Computed properties of Mg5Co9P7 (P-6)

The starting structure is that of Mg5Ni9P7 (P-6), with Ni replaced by Co.

How was it computed?
We optimised the atoms and lattice with plane-wave PBEsol in VASP, keeping the symmetry. For comparison we relaxed it with the machine-learned potential PET-OMat-S.

Computing times, on virtual CPUs of a shared server
Method | k-points | One run
PBEsol (VASP) | 4×4×9 | 3.8 min on 2 CPUs
SCAN (VASP) | 4×4×9 | 6.9 min on 8 CPUs
PET-OMat-S | n/a | under 1 s on 1 CPU
One run is the wall time to compute the 21-atom cell from scratch, at fixed geometry with those k-points, plus any analysis of its bands, orbitals and charges, which differs between methods.

The density of states is a broadened average over interpolated bands, and can be 20% or more from the value at the Fermi level itself. The properties listed below are for a state with no moment on Co. The formation energy's elemental references include orthorhombic P. The k-mesh alone can make changes of about 3% in the density of states, so its trend here is hardly resolved.

Where are the atoms?
The crystal is hexagonal (P-6). Its primitive cell in fractional coordinates:
a, b, c = 9.09, 9.09, 3.571 Å; α, β, γ = 90°, 90°, 120°
Mg 0.4419 0.8939 0
Mg 0.1061 0.548 0
Mg 0.452 0.5581 0
Mg 0 0 0.5
Mg 0.6667 0.3333 0
P 0.2053 0.9538 0
P 0.0462 0.2515 0
P 0.7485 0.7947 0
P 0.3333 0.6667 0.5
P 0.646 0.0935 0.5
P 0.9065 0.5524 0.5
P 0.4476 0.354 0.5
Co 0.3986 0.0975 0.5
Co 0.9025 0.3011 0.5
Co 0.6989 0.6014 0.5
Co 0.9417 0.7218 0
Co 0.2782 0.2198 0
Co 0.7802 0.0583 0
Co 0.1642 0.7902 0.5
Co 0.2098 0.374 0.5
Co 0.626 0.8358 0.5

What is known of its stability?
At 0 K, PET-OMat-S finds no imaginary vibration in a supercell of 42 atoms.

What does the calculation predict?
Property | PBEsol | PET-OMat-S
Formation energy (eV/atom) | −0.657 | −0.581
Volume per atom (Å³) | 12.17 | 12.56
Bulk modulus (GPa) | n/a | 150
Density of states within 0.4 eV of E_F (states/eV per atom) | 0.63 | n/a

It has no band gap in PBEsol, and the states at the Fermi level are mainly Co d.